Relaxed structures from a DFT study of interstitial Ti in AlF3 (R-3c)

They can include metastable forms and reference structures, such as a clean host or a free molecule. Learned potentials proposed many of the starting structures, and made any amorphous part.

A periodic cell (Al16F48Ti, charge +2, atomic moments summing to 1.8 μB), relaxed in r2SCAN:
65
Lattice="-4.884 -8.4593 0 -9.768 0 0 -4.884 -2.8198 -8.323" pbc="T T T"
Al -14.656 -11.256 -8.292
Al -19.501 -11.244 -8.309
Al -17.08 -7.053 -8.31
Al -12.216 -7.007 -8.216
F -14.174 -9.847 -7.308
F -9.303 -9.847 -7.289
F -16.097 -8.144 -7.295
F -11.19 -8.119 -7.32
F -13.668 -7.372 -7.323
F -8.775 -7.352 -7.318
F -11.738 -5.606 -7.272
F -6.919 -5.638 -7.262
F -13.625 -3.896 -7.291
F -11.201 -3.102 -7.275
F -6.303 -3.12 -7.286
F -8.772 -3.877 -7.226
Al -14.669 -8.474 -6.281
Al -9.727 -8.445 -6.267
Al -7.295 -4.199 -6.286
Al -12.177 -4.183 -6.25
F -15.053 -7.056 -5.258
F -15.623 -9.561 -5.227
F -10.758 -9.478 -5.221
F -8.296 -8.763 -5.218
F -13.217 -8.743 -5.25
F -10.166 -7.021 -5.247
F -13.136 -5.291 -5.199
F -5.847 -4.586 -5.229
F -10.727 -4.524 -5.197
F -12.655 -2.816 -5.205
F -7.66 -2.81 -5.143
F -8.245 -5.197 -5.034
Al -14.552 -5.696 -4.256
Al -17.065 -9.871 -4.221
Al -12.211 -9.734 -4.217
Al -9.806 -5.67 -4.181
F -6.307 -6.115 -3.225
F -11.199 -2.509 -3.155
F -6.852 -8.525 -3.122
F -11.78 -8.393 -3.146
F -13.627 -6.675 -3.119
F -8.742 -6.725 -3.112
F -11.194 -5.944 -3.121
F -4.69 -4.225 -3.108
F -6.272 -2.343 -3.129
F -8.724 -1.763 -3.125
F -3.841 -1.713 -3.146
F -9.319 -4.231 -3.047
Ti -7.185 -4.262 -2.904
Al -7.325 -7.202 -2.07
Al -12.192 -7.022 -2.057
Al -4.77 -2.706 -2.056
Al -9.84 -2.729 -2.047
F -7.688 -5.572 -1.18
F -13.207 -8.111 -1.053
F -12.626 -5.611 -1.051
F -5.971 -3.821 -1.112
F -3.415 -3.15 -1.058
F -8.317 -3.125 -1.058
F -8.32 -8.169 -1.011
F -10.748 -7.372 -1.045
F -5.889 -7.354 -1.038
F -10.757 -3.853 -1.011
F -5.295 -1.396 -1.006
F -10.217 -1.349 -1.038

A periodic cell (Al16F48Ti, charge -1, atomic moments summing to 0.8 μB), relaxed in r2SCAN:
65
Lattice="-4.884 -8.4593 0 -9.768 0 0 -4.884 -2.8198 -8.323" pbc="T T T"
Ti -7.321 -4.505 -8.31
Al -16.979 -7.086 -8.241
F -9.075 -4.007 -7.474
F -6.317 -2.922 -7.481
F -9.282 -9.82 -7.358
F -8.83 -7.46 -7.398
F -13.656 -7.425 -7.387
F -11.346 -3.061 -7.36
F -14.201 -9.92 -7.307
F -16.021 -8.309 -7.333
F -11.227 -8.109 -7.316
F -11.827 -5.614 -7.317
F -13.693 -3.88 -7.29
Al -14.594 -8.501 -6.262
Al -9.786 -8.457 -6.278
Al -12.237 -4.201 -6.277
Al -7.104 -5.449 -6.134
F -8.412 -8.939 -5.264
F -13.148 -8.732 -5.265
F -7.242 -6.948 -5.316
F -15.631 -9.511 -5.18
F -10.78 -9.515 -5.245
F -14.747 -7.048 -5.226
F -10.176 -7.029 -5.242
F -13.161 -5.256 -5.17
F -8.533 -5.036 -5.185
F -10.843 -4.528 -5.23
F -12.635 -2.819 -5.216
F -7.888 -2.707 -5.239
F -5.842 -4.652 -5.125
Al -7.368 -1.445 -4.26
Al -7.344 -9.859 -4.208
Al -9.815 -5.605 -4.195
Al -14.567 -5.65 -4.126
F -11.793 -8.464 -3.162
F -11.24 -5.968 -3.187
F -9.351 -4.208 -3.157
F -6.381 -2.522 -3.201
F -3.936 -1.716 -3.207
F -6.955 -8.477 -3.134
F -13.634 -6.722 -3.072
F -8.796 -6.671 -3.109
F -6.268 -5.979 -3.121
F -4.447 -4.222 -3.112
F -11.234 -2.449 -3.115
F -8.799 -1.662 -3.093
Al -4.975 -2.768 -2.18
Al -12.187 -7.047 -2.114
Al -7.321 -7.032 -2.145
Al -9.748 -2.835 -2.144
F -5.807 -7.388 -1.206
F -10.712 -4.006 -1.196
F -3.542 -3.03 -1.193
F -5.459 -1.297 -1.226
F -13.155 -8.151 -1.054
F -8.313 -8.153 -1.054
F -10.735 -7.293 -1.108
F -12.599 -5.623 -1.068
F -7.716 -5.647 -1.078
F -5.92 -3.838 -1.072
F -8.327 -3.134 -1.079
F -10.233 -1.444 -1.02
Al -14.601 -8.376 -0.03
Al -9.885 -8.424 -0.049
Al -7.33 -4.218 -0.037

A periodic cell (Al16F48Ti, charge -2), relaxed in r2SCAN:
65
Lattice="-4.884 -8.4593 0 -9.768 0 0 -4.884 -2.8198 -8.323" pbc="T T T"
Al -9.769 -11.249 -8.274
Al -17.038 -7.039 -8.274
F -14.329 -9.947 -7.396
F -13.665 -7.412 -7.26
F -9.335 -9.875 -7.176
F -11.169 -8.157 -7.16
F -16.107 -8.101 -7.183
F -8.718 -7.359 -7.214
F -6.896 -5.616 -7.225
F -13.653 -3.917 -7.245
F -8.708 -3.863 -7.197
F -11.398 -3.069 -7.182
F -6.282 -3.141 -7.22
F -11.583 -5.5 -6.924
Al -14.572 -8.488 -6.305
Al -9.736 -8.42 -6.156
Al -7.303 -4.192 -6.18
Al -12.229 -4.143 -6.044
F -13.207 -8.95 -5.27
F -15.669 -9.567 -5.227
F -8.287 -8.719 -5.152
F -10.138 -6.932 -5.193
F -5.847 -4.609 -5.214
F -7.706 -2.802 -5.173
F -10.72 -9.448 -5.105
F -15 -7.104 -5.113
F -13.193 -5.29 -5.103
F -8.31 -5.255 -5.126
F -12.777 -2.76 -5.102
F -10.741 -4.332 -5.007
Al -17.061 -9.831 -4.146
Al -9.758 -5.558 -4.106
Al -4.878 -5.639 -4.118
Al -7.297 -1.371 -4.003
F -11.87 -8.036 -3.541
F -6.13 -2.652 -3.447
F -8.974 -1.785 -3.324
F -6.804 -8.437 -3.156
F -6.372 -5.978 -3.177
F -8.774 -6.729 -3.123
F -11.211 -5.806 -3.102
F -4.369 -4.195 -3.146
F -11.272 -2.508 -3.08
F -3.817 -1.628 -3.075
F -13.71 -6.64 -2.996
F -9.277 -4.237 -3.009
Al -7.321 -7.088 -2.116
Al -12.19 -6.998 -2.115
Al -9.804 -2.775 -2.071
Al -4.814 -2.776 -2.061
F -7.162 -1.175 -2.062
F -10.723 -7.41 -1.216
F -8.286 -8.171 -1.099
F -7.677 -5.679 -1.093
F -3.313 -3.185 -1.056
F -10.238 -1.33 -1.052
F -13.261 -7.955 -0.956
F -5.979 -7.501 -1.009
F -12.423 -5.642 -0.974
F -5.05 -5.362 -1.018
F -10.73 -3.847 -0.973
F -8.449 -2.945 -1.032
Ti -6.623 -2.082 -0.487
Al -6.43 -4.567 -0.446
Al -4.867 -0.161 -0.145

A periodic cell (Al16F48Ti, charge -2), relaxed in r2SCAN:
65
Lattice="-4.884 -8.4593 0 -9.768 0 0 -4.884 -2.8198 -8.323" pbc="T T T"
Al -14.699 -11.203 -8.296
Al -9.825 -11.246 -8.311
Al -16.704 -6.867 -8.214
F -9.43 -9.885 -7.251
F -15.897 -8.112 -7.29
F -13.554 -7.327 -7.278
F -11.834 -5.454 -7.282
F -8.735 -3.884 -7.337
F -13.65 -3.806 -7.29
F -14.259 -9.884 -7.192
F -6.486 -5.503 -7.172
F -6.295 -3.173 -7.216
F -11.22 -3.048 -7.222
F -8.297 -7.023 -7.119
F -11.928 -9.293 -7.043
Al -10.488 -8.476 -6.526
Al -14.552 -8.416 -6.206
Al -7.326 -4.167 -6.214
Al -12.252 -4.138 -6.222
F -8.389 -5.246 -5.263
F -15.636 -9.458 -5.157
F -8.344 -8.759 -5.179
F -15.048 -6.974 -5.228
F -10.415 -6.986 -5.177
F -13.277 -5.232 -5.243
F -10.817 -4.478 -5.179
F -12.665 -2.777 -5.161
F -7.82 -2.728 -5.214
F -13.228 -8.637 -5.059
F -5.975 -4.461 -5.079
F -10.741 -9.451 -4.995
Al -7.416 -9.784 -4.17
Al -9.822 -5.63 -4.215
Al -12.24 -9.78 -4.139
Al -4.905 -5.576 -4.144
F -8.811 -6.687 -3.199
F -13.552 -6.647 -3.22
F -6.392 -6.04 -3.238
F -9.325 -4.163 -3.219
F -4.448 -4.137 -3.23
F -6.963 -8.441 -3.101
F -11.196 -5.873 -3.062
F -6.475 -2.473 -3.144
F -11.212 -2.427 -3.11
F -8.814 -1.63 -3.147
F -11.816 -8.404 -3.006
F -3.933 -1.736 -3.038
Al -7.403 -7.012 -2.101
Al -9.726 -2.772 -2.141
Al -5.106 -2.746 -2.055
Al -12.231 -6.93 -2.034
F -4.984 -5.812 -1.336
F -7.856 -5.585 -1.163
F -8.498 -8.035 -1.096
F -8.271 -3.06 -1.131
F -5.454 -1.206 -1.073
F -13.295 -7.983 -1.034
F -6.158 -7.678 -1.019
F -10.841 -7.259 -0.953
F -10.511 -3.932 -1.048
F -10.136 -1.438 -1.01
F -12.449 -5.469 -0.949
F -3.069 -3.015 -0.871
Ti -4.754 -4.425 -0.265
Al -7.205 -4.139 -0.087

A periodic cell (Al16F48Ti, charge -2, atomic moments summing to 1.6 μB), relaxed in r2SCAN:
65
Lattice="-4.884 -8.4593 0 -9.768 0 0 -4.884 -2.8198 -8.323" pbc="T T T"
Al -9.753 -11.238 -8.273
Al -17.044 -7.035 -8.278
F -14.362 -9.96 -7.4
F -13.713 -7.426 -7.282
F -13.601 -3.909 -7.262
F -9.35 -9.88 -7.155
F -16.131 -8.095 -7.17
F -11.158 -8.106 -7.182
F -8.711 -7.366 -7.209
F -6.887 -5.617 -7.223
F -8.695 -3.867 -7.22
F -11.281 -3.222 -7.24
F -6.258 -3.166 -7.231
F -11.76 -5.614 -6.883
Al -14.597 -8.486 -6.303
Al -9.747 -8.417 -6.16
Al -7.292 -4.199 -6.18
Al -12.216 -4.192 -6.021
F -13.225 -8.957 -5.29
F -15.691 -9.563 -5.232
F -10.123 -6.936 -5.194
F -5.838 -4.596 -5.2
F -12.727 -2.753 -5.152
F -7.681 -2.81 -5.175
F -10.749 -9.452 -5.137
F -8.308 -8.725 -5.14
F -14.987 -7.086 -5.092
F -8.296 -5.267 -5.131
F -13.194 -5.25 -5.017
F -10.718 -4.374 -5.049
Al -7.307 -9.829 -4.138
Al -9.742 -5.58 -4.108
Al -4.883 -5.615 -4.073
Al -12.202 -9.798 -4.005
F -11.856 -7.971 -3.619
F -6.138 -2.576 -3.388
F -9.013 -1.826 -3.382
F -6.81 -8.434 -3.151
F -6.378 -5.966 -3.165
F -8.764 -6.731 -3.102
F -11.189 -5.8 -3.093
F -4.427 -4.166 -3.088
F -11.292 -2.516 -3.081
F -3.827 -1.634 -3.071
F -13.715 -6.641 -2.966
F -9.289 -4.248 -3.04
Al -7.306 -7.074 -2.101
Al -12.176 -7.014 -2.129
Al -9.804 -2.79 -2.1
F -7.29 -1.063 -2.136
Al -4.865 -2.7 -1.976
F -10.714 -7.467 -1.228
F -8.257 -8.159 -1.078
F -7.615 -5.654 -1.08
F -8.431 -3.062 -1.105
F -10.148 -1.334 -1.062
F -5.958 -7.517 -1.02
F -12.372 -5.636 -0.991
F -4.989 -5.405 -0.989
F -10.739 -3.816 -0.972
F -3.337 -3.167 -1.036
F -13.223 -7.901 -0.883
Al -6.335 -4.536 -0.48
Ti -6.794 -2.014 -0.448
Al -4.832 -0.183 -0.165

A periodic cell (Al16F48Ti, charge -2, atomic moments summing to 1.6 μB), relaxed in r2SCAN:
65
Lattice="-4.884 -8.4593 0 -9.768 0 0 -4.884 -2.8198 -8.323" pbc="T T T"
F -8.848 -4.01 -7.601
F -6.29 -3.036 -7.479
F -14.2 -9.921 -7.321
F -9.356 -9.671 -7.347
F -11.255 -8.024 -7.264
F -13.635 -7.383 -7.287
F -11.84 -5.569 -7.325
F -13.646 -3.756 -7.336
F -11.225 -3.102 -7.305
F -16.039 -8.266 -7.211
F -8.884 -7.166 -7.049
Al -7.335 -5.862 -6.279
Al -12.256 -4.164 -6.284
Al -14.586 -8.53 -6.237
Al -9.847 -8.352 -6.202
F -13.152 -8.788 -5.277
F -8.621 -5.135 -5.318
F -5.997 -4.845 -5.345
F -12.687 -2.769 -5.26
F -15.652 -9.517 -5.176
F -10.829 -9.507 -5.225
F -8.494 -8.93 -5.214
F -13.257 -5.216 -5.249
F -10.91 -4.516 -5.198
F -7.9 -2.751 -5.201
F -14.742 -7.125 -5.141
F -7.236 -7.051 -5.105
F -10.318 -7.04 -5.062
Al -7.38 -9.821 -4.213
Al -4.903 -5.617 -4.209
Al -9.845 -5.547 -4.16
Al -7.424 -1.473 -4.225
F -4.552 -4.134 -3.261
F -11.895 -8.428 -3.166
F -11.277 -5.902 -3.166
F -9.406 -4.122 -3.199
F -6.42 -2.487 -3.163
F -11.275 -2.443 -3.236
F -3.957 -1.681 -3.175
F -6.95 -8.461 -3.089
F -13.663 -6.568 -3.051
F -8.797 -6.592 -3.095
F -6.299 -5.901 -3.111
F -8.846 -1.691 -3.094
Al -5.002 -2.769 -2.171
Al -12.206 -6.986 -2.115
Al -7.33 -6.973 -2.144
Al -9.894 -2.816 -2.051
F -3.629 -3.056 -1.182
F -5.482 -1.337 -1.182
F -10.125 -1.13 -1.164
F -8.319 -8.115 -1.109
F -10.789 -7.441 -1.13
F -5.848 -7.25 -1.143
F -5.959 -3.846 -1.089
F -13.18 -7.985 -1.019
F -7.652 -5.63 -1.028
F -12.505 -5.542 -1.049
F -9.989 -5.188 -1.043
F -8.368 -3.099 -1.05
Al -11.308 -4.335 -0.349
Ti -2.182 -1.87 -0.251
Al -9.815 -8.462 -0.065
Al -4.85 -8.243 -0.013
Al -7.366 -4.182 -0.032

A periodic cell (Al16F48Ti, charge -2), relaxed in r2SCAN:
65
Lattice="-4.884 -8.4593 0 -9.768 0 0 -4.884 -2.8198 -8.323" pbc="T T T"
F -8.839 -4.025 -7.663
F -6.306 -3.098 -7.496
F -14.182 -9.934 -7.313
F -9.368 -9.665 -7.346
F -11.266 -8.012 -7.268
F -13.645 -7.377 -7.295
F -11.853 -5.56 -7.33
F -13.656 -3.76 -7.325
F -11.216 -3.105 -7.309
F -16.046 -8.323 -7.216
F -8.904 -7.137 -7.058
Al -7.32 -5.77 -6.257
Al -12.256 -4.154 -6.286
Al -14.585 -8.531 -6.243
Al -9.852 -8.328 -6.21
F -13.155 -8.784 -5.271
F -8.634 -5.113 -5.293
F -5.97 -4.807 -5.306
F -12.704 -2.743 -5.295
F -15.649 -9.494 -5.179
F -10.831 -9.498 -5.237
F -8.499 -8.897 -5.213
F -14.735 -7.106 -5.16
F -13.245 -5.203 -5.233
F -10.917 -4.508 -5.195
F -7.894 -2.754 -5.203
F -10.331 -7.028 -5.06
F -7.23 -7.012 -5.13
Al -7.385 -9.808 -4.232
Al -4.883 -5.617 -4.193
Al -7.419 -1.475 -4.225
Al -9.863 -5.544 -4.147
F -11.262 -2.457 -3.329
F -11.891 -8.439 -3.165
F -11.291 -5.909 -3.159
F -4.516 -4.153 -3.204
F -9.413 -4.127 -3.189
F -6.399 -2.495 -3.175
F -3.947 -1.696 -3.182
F -6.952 -8.458 -3.1
F -13.663 -6.597 -3.056
F -8.795 -6.586 -3.109
F -6.287 -5.908 -3.112
F -8.851 -1.68 -3.09
Al -4.986 -2.76 -2.157
Al -12.213 -7.007 -2.116
Al -7.334 -6.973 -2.149
Al -9.943 -2.798 -2.088
F -5.494 -1.325 -1.204
F -8.336 -8.09 -1.127
F -10.813 -7.457 -1.125
F -5.854 -7.267 -1.145
F -12.505 -5.546 -1.061
F -5.952 -3.828 -1.083
F -8.393 -3.106 -1.058
F -3.606 -2.99 -1.118
F -10.128 -1.171 -1.08
F -13.196 -7.989 -1.013
F -7.627 -5.619 -1.04
F -9.968 -5.267 -1.031
Al -11.266 -4.402 -0.348
Ti -2.154 -1.988 -0.169
Al -9.81 -8.455 -0.075
Al -4.864 -8.241 -0.001
Al -7.376 -4.17 -0.044

A periodic cell (Al16F48Ti, charge -4, atomic moments summing to 1.5 μB), relaxed in r2SCAN:
65
Lattice="-4.884 -8.4593 0 -9.768 0 0 -4.884 -2.8198 -8.323" pbc="T T T"
Al -17.017 -7.053 -8.259
F -13.48 -3.87 -7.482
F -14.291 -9.996 -7.273
F -8.51 -3.92 -7.343
F -6.136 -3.302 -7.255
F -9.49 -9.897 -7.181
F -16.078 -8.097 -7.188
F -13.684 -7.482 -7.238
F -8.681 -7.426 -7.207
F -6.826 -5.693 -7.165
F -11.189 -8.111 -7.134
F -16.839 -10.432 -6.986
F -11.782 -5.43 -6.758
Al -11.742 -3.647 -6.507
Al -14.593 -8.513 -6.254
Al -9.753 -8.452 -6.166
Al -7.236 -4.218 -6.196
F -7.642 -2.765 -5.294
F -13.214 -8.876 -5.154
F -8.32 -8.81 -5.157
F -10.104 -6.931 -5.238
F -15.625 -9.536 -5.085
F -10.742 -9.454 -5.106
F -15.073 -7.119 -5.102
F -8.264 -5.262 -5.142
F -5.878 -4.6 -5.128
F -10.51 -4.199 -5.141
F -13.245 -5.344 -4.998
F -12.634 -2.953 -5.021
Al -9.771 -5.534 -4.195
Al -12.204 -1.475 -4.153
Al -14.614 -5.647 -4.093
Al -7.318 -1.36 -3.962
F -11.696 -8.042 -3.502
F -9 -2.004 -3.469
F -6.192 -2.611 -3.407
F -8.793 -6.727 -3.162
F -11.218 -5.77 -3.188
F -6.912 -8.499 -3.135
F -6.357 -6.057 -3.14
F -3.844 -1.719 -3.102
F -13.693 -6.728 -3.008
F -9.287 -4.328 -2.995
F -4.474 -4.226 -3.002
F -11.284 -2.548 -3.021
Al -7.385 -7.122 -2.106
Al -12.151 -6.976 -2.141
Al -9.777 -2.836 -2.1
F -7.464 -1.143 -2.105
Al -4.874 -2.725 -1.945
F -10.725 -7.402 -1.212
F -10.107 -1.331 -1.165
F -8.407 -8.162 -1.109
F -7.635 -5.697 -1.08
F -12.378 -5.576 -1.053
F -8.464 -3.136 -1.058
F -13.275 -7.803 -0.975
F -6.066 -7.608 -1.001
F -10.722 -3.83 -0.953
F -3.294 -3.167 -0.998
F -5.021 -5.534 -0.922
Al -6.331 -4.572 -0.461
Ti -6.781 -2.114 -0.432
Al -4.966 -0.289 -0.086
Al -14.595 -8.428 -0.015

A periodic cell (Al16F48Ti, charge -3, atomic moments summing to 0.7 μB), relaxed in r2SCAN:
65
Lattice="-4.884 -8.4593 0 -9.768 0 0 -4.884 -2.8198 -8.323" pbc="T T T"
Al -9.767 -11.253 -8.281
Al -17.024 -7.049 -8.283
F -14.334 -9.938 -7.387
F -13.661 -3.907 -7.251
F -9.316 -9.877 -7.195
F -16.13 -8.105 -7.154
F -11.154 -8.138 -7.212
F -13.714 -7.398 -7.222
F -8.697 -7.353 -7.222
F -6.88 -5.617 -7.234
F -8.696 -3.866 -7.187
F -6.268 -3.133 -7.194
F -11.458 -2.889 -7.014
F -11.649 -5.461 -6.899
Al -14.59 -8.507 -6.29
Al -9.746 -8.403 -6.199
Al -7.3 -4.196 -6.181
Al -12.244 -4.093 -6.03
F -15.687 -9.56 -5.189
F -10.753 -9.417 -5.18
F -13.228 -8.961 -5.249
F -8.313 -8.725 -5.158
F -10.13 -6.913 -5.21
F -5.853 -4.634 -5.215
F -7.728 -2.819 -5.163
F -15.014 -7.114 -5.083
F -13.2 -5.285 -5.101
F -8.304 -5.26 -5.118
F -10.739 -4.324 -5.001
F -12.848 -2.777 -5.019
Al -7.321 -9.828 -4.127
Al -4.874 -5.645 -4.107
Al -9.76 -5.547 -4.106
Al -7.27 -1.381 -4.011
F -11.842 -8.003 -3.582
F -6.029 -2.625 -3.577
F -8.987 -1.788 -3.307
F -6.824 -8.422 -3.155
F -6.367 -5.986 -3.161
F -8.78 -6.719 -3.121
F -11.216 -5.778 -3.108
F -4.345 -4.226 -3.14
F -11.279 -2.513 -3.077
F -13.697 -6.665 -3.007
F -9.264 -4.229 -2.998
F -3.813 -1.591 -3.036
F -7.123 -1.188 -2.184
Al -7.34 -7.085 -2.091
Al -12.176 -7.013 -2.128
Al -9.817 -2.77 -2.06
Al -4.825 -2.786 -2.045
F -10.696 -7.397 -1.267
F -8.302 -8.166 -1.083
F -7.654 -5.686 -1.076
F -3.242 -3.208 -1.098
F -13.257 -8.007 -0.993
F -5.993 -7.535 -1.008
F -12.381 -5.679 -0.959
F -4.959 -5.483 -1.009
F -10.702 -3.886 -0.97
F -8.518 -2.871 -0.958
F -10.3 -1.335 -1.044
Al -6.302 -4.56 -0.556
Ti -6.635 -2.163 -0.511
Al -4.916 -0.195 -0.146

A periodic cell (Al16F48Ti, charge -3, atomic moments summing to 0.8 μB), relaxed in r2SCAN:
65
Lattice="-4.884 -8.4593 0 -9.768 0 0 -4.884 -2.8198 -8.323" pbc="T T T"
F -8.857 -4.008 -7.632
F -6.312 -3.038 -7.493
F -14.172 -9.938 -7.299
F -9.361 -9.696 -7.311
F -11.309 -8.058 -7.27
F -13.641 -7.392 -7.285
F -11.852 -5.579 -7.318
F -13.651 -3.777 -7.335
F -11.232 -3.097 -7.323
F -16.067 -8.397 -7.216
F -8.977 -7.196 -7.125
Al -7.21 -5.718 -6.295
Al -12.253 -4.153 -6.298
Al -14.604 -8.524 -6.248
Al -9.869 -8.34 -6.221
F -13.174 -8.783 -5.257
F -8.6 -5.131 -5.293
F -12.714 -2.729 -5.323
F -15.65 -9.475 -5.157
F -10.847 -9.492 -5.219
F -8.511 -8.878 -5.195
F -14.714 -7.085 -5.162
F -7.21 -7.001 -5.173
F -13.223 -5.192 -5.214
F -5.948 -4.739 -5.225
F -10.898 -4.501 -5.217
F -7.903 -2.753 -5.206
F -10.343 -7.027 -5.073
Al -7.396 -9.811 -4.231
Al -14.635 -5.61 -4.177
Al -9.838 -5.543 -4.167
Al -7.441 -1.48 -4.213
F -11.277 -2.494 -3.377
F -11.271 -5.919 -3.176
F -4.511 -4.16 -3.187
F -9.411 -4.138 -3.18
F -6.404 -2.501 -3.176
F -3.967 -1.696 -3.198
F -6.954 -8.466 -3.096
F -11.906 -8.441 -3.15
F -13.648 -6.599 -3.054
F -8.786 -6.603 -3.12
F -6.281 -5.93 -3.114
F -8.862 -1.708 -3.094
Al -12.194 -6.984 -2.097
Al -7.329 -6.982 -2.144
Al -4.994 -2.762 -2.147
Al -9.99 -2.815 -2.048
F -5.51 -1.323 -1.205
F -8.33 -8.087 -1.126
F -10.788 -7.465 -1.135
F -5.844 -7.23 -1.141
F -7.64 -5.619 -1.059
F -12.497 -5.547 -1.07
F -5.972 -3.841 -1.086
F -8.371 -3.103 -1.065
F -3.644 -3.014 -1.141
F -10.093 -1.095 -1.142
F -13.172 -7.957 -0.983
F -9.98 -5.27 -0.995
Al -11.265 -4.353 -0.295
Ti -2.132 -2.001 -0.206
Al -9.799 -8.457 -0.068
Al -4.868 -8.249 0
Al -7.39 -4.179 -0.047

A periodic cell (Al16F48Ti, charge -3, atomic moments summing to 2.2 μB), relaxed in r2SCAN:
65
Lattice="-4.884 -8.4593 0 -9.768 0 0 -4.884 -2.8198 -8.323" pbc="T T T"
F -8.878 -3.947 -7.544
F -6.291 -3.038 -7.517
F -13.644 -3.773 -7.364
F -14.195 -9.913 -7.312
F -9.377 -9.698 -7.33
F -11.283 -8.043 -7.255
F -13.629 -7.369 -7.274
F -11.819 -5.573 -7.316
F -11.253 -3.076 -7.326
F -16.057 -8.337 -7.201
F -8.933 -7.193 -7.037
Al -7.343 -5.941 -6.334
Al -12.259 -4.155 -6.303
Al -14.599 -8.529 -6.242
Al -9.87 -8.376 -6.198
F -13.152 -8.804 -5.293
F -13.248 -5.211 -5.253
F -8.597 -5.172 -5.295
F -6.004 -4.842 -5.325
F -12.686 -2.768 -5.267
F -15.646 -9.513 -5.15
F -10.834 -9.513 -5.206
F -8.504 -8.945 -5.217
F -10.896 -4.51 -5.223
F -7.852 -2.777 -5.236
F -14.719 -7.133 -5.128
F -7.227 -7.09 -5.099
F -10.329 -7.051 -5.045
Al -7.387 -9.817 -4.199
Al -4.91 -5.608 -4.218
Al -9.843 -5.535 -4.152
Al -7.431 -1.495 -4.234
F -4.563 -4.129 -3.275
F -11.938 -8.424 -3.166
F -11.284 -5.897 -3.185
F -9.432 -4.122 -3.172
F -6.417 -2.482 -3.151
F -11.297 -2.441 -3.238
F -8.838 -1.746 -3.158
F -3.984 -1.673 -3.191
F -6.975 -8.455 -3.076
F -8.8 -6.589 -3.093
F -6.304 -5.91 -3.119
F -13.664 -6.546 -3.047
Al -4.998 -2.772 -2.16
Al -12.202 -6.959 -2.106
Al -7.334 -6.966 -2.132
Al -9.914 -2.757 -1.994
F -10.043 -0.982 -1.348
F -10.78 -7.475 -1.172
F -3.64 -3.065 -1.196
F -5.484 -1.345 -1.168
F -8.327 -8.08 -1.101
F -5.849 -7.177 -1.128
F -12.467 -5.519 -1.062
F -5.945 -3.867 -1.081
F -8.291 -3.068 -1.079
F -13.149 -7.913 -0.966
F -7.647 -5.604 -1.043
F -9.97 -5.279 -0.983
Al -11.224 -4.303 -0.324
Al -9.812 -8.447 -0.064
Al -4.868 -8.261 -0.05
Ti -2.223 -1.958 -0.133
Al -7.367 -4.172 -0.036
